TiCoPtAl (Pmma)

The starting structure is that of TiAl3 (Pm-3m), with 1/3 of the Al replaced by Pt and 1/3 of the Al replaced by Co in one ordered arrangement.

The geometry is from r2SCAN (VASP, 450 eV cutoff) under symmetry constraints. Single-point runs followed with the hybrid HSE06 (VASP). Values from PBEsol (VASP) and the machine-learned potential SevenNet-0 follow a separate relaxation.

Computing times, on virtual CPUs of a shared Intel Xeon server
Method | k-points | One run
r2SCAN (VASP) | 7×10×7 | not given
r2SCAN (GPAW) | 7×10×7 | 4.4 min on 8 CPUs
PBEsol (VASP) | 7×10×7 | not given
r2SCAN-L (VASP) | 7×10×7 | not given
rSCAN (VASP) | 7×10×7 | not given
HSE06 (VASP) | 6×8×6 | not given
SevenNet-0 | n/a | under 1 s on 1 CPU
One run is the wall time to compute the 8-atom cell from scratch, at fixed geometry with those k-points, plus any analysis of its bands, orbitals and charges, which differs between methods. HSE06 (VASP) takes its exact exchange from every second k-point along each axis.

The properties listed below are for a state with no moment on Co. HSE06 tends to make a metal's bands too wide and its moments too large, so a GGA is often nearer to measurement. The density of states is a broadened average over interpolated bands, and can be 20% or more from the value at the Fermi level itself.

The crystal is orthorhombic (Pmma). Its primitive cell in fractional coordinates:
a, b, c = 5.475, 3.679, 5.459 Å; α, β, γ = 90°, 90°, 90°
Al 0.5 0.5 0.5
Al 0 0.5 0.5
Ti 0.25 0 0.1929
Ti 0.75 0 0.8071
Co 0 0.5 0
Co 0.5 0.5 0
Pt 0.25 0 0.7198
Pt 0.75 0 0.2802

At 0 K, SevenNet-0 finds no imaginary vibration in a supercell of 64 atoms.

Method | Formation energy (eV/atom) | Volume per atom (Å³) | Bulk modulus (GPa) | Density of states at E_F (states/eV per atom)
r2SCAN | −0.642 | 13.75 | n/a | 0.59
HSE06 | n/a | n/a | n/a | 0.29
PBEsol | −0.668 | 13.56 | n/a | 0.65
SevenNet-0 | −0.730 | 14.08 | 170 | n/a

It has no band gap in r2SCAN, and the states at the Fermi level are mainly Co d and Ti d. It has none in HSE06 either.